Crystal record: Cs4GaB3Se12 (P1)

This crystal was modelled from CsBSe3 (P21/c) by replacing 25% of the B by Ga in an ordered pattern.

Structure relaxed by PBE in the program GPAW. Also run on that structure: the hybrid HSE06@PBE (GPAW). Relaxed separately: the machine-learned potential SevenNet-0.

Computing times, on virtual CPUs of a shared server
Method | k-points | One run
PBE (GPAW) | 3×2×3 | 4.2 min on 2 CPUs
mBJ (VASP) | 3×2×3 | not given
HSE06@PBE (GPAW) | 2×1×2 | 81 s on 4 CPUs
SevenNet-0 | n/a | under 1 s on 1 CPU
One run is the wall time to compute the 20-atom cell from scratch, at fixed geometry with those k-points, plus any analysis of its bands, orbitals and charges, which differs between methods.

The HSE06@PBE k-mesh misses a band edge, which was reached by a step of 0.09 eV along the PBE bands.

The crystal is triclinic (P1). Its primitive cell in POSCAR format:
Cs4GaB3Se12
1.0
7.8085 -0.0069 0.0827
-0.014 13.1651 0.1209
-1.7613 0.0578 6.1959
Ga B Se Cs
1 3 12 4
Direct
0.2899 0.7259 0.8389
0.3062 0.7685 0.3374
0.7061 0.235 0.6759
0.7065 0.2659 0.1752
0.0748 0.6876 0.3358
0.4719 0.6875 0.1965
0.8003 0.4007 0.317
0.8012 0.1002 0.8284
0.4569 0.8201 0.6286
0.0313 0.8299 0.85
0.5555 0.3016 0.8667
0.2088 0.9021 0.1796
0.5567 0.1987 0.3702
0.9274 0.3218 0.6618
0.9294 0.1795 0.1661
0.1894 0.5734 0.6326
0.7364 0.5789 0.7674
0.2554 0.4181 0.1877
0.2525 0.0812 0.7042
0.7434 0.9234 0.2799

At 0 K, SevenNet-0 finds no imaginary vibration in a supercell of 80 atoms. Its PBE energy of mixing from CsBSe3 and CsGaSe3 in the P21/c structure is +6 meV/atom.

Band gap (eV): PBE gives 1.63, HSE06@PBE gives 2.57
Formation energy (eV/atom): PBE gives −0.638, SevenNet-0 gives −0.647
Volume per atom (Å³): PBE gives 31.94, SevenNet-0 gives 32.33
Bulk modulus (GPa): SevenNet-0 gives 10

In PBE the gap is indirect; the valence edge is mainly Se p; the conduction edge is mainly Se p.